Relaxed structures: AlSb

The crystal structure of AlSb was changed from rocksalt to Pmmn, Cmc21, zinc blende or wurtzite. The composition was held, and the atoms and the lattice relaxed within each structure's symmetry.

AlSb (Immm), relaxed in PBE (ABINIT):
{"group": "Immm", "cell": {"a": 3.293, "b": 4.936, "c": 5.718}, "sites": [["Al", "2b", 0, 0.5, 0.5], ["Sb", "2d", 0, 0.5, 0]]}
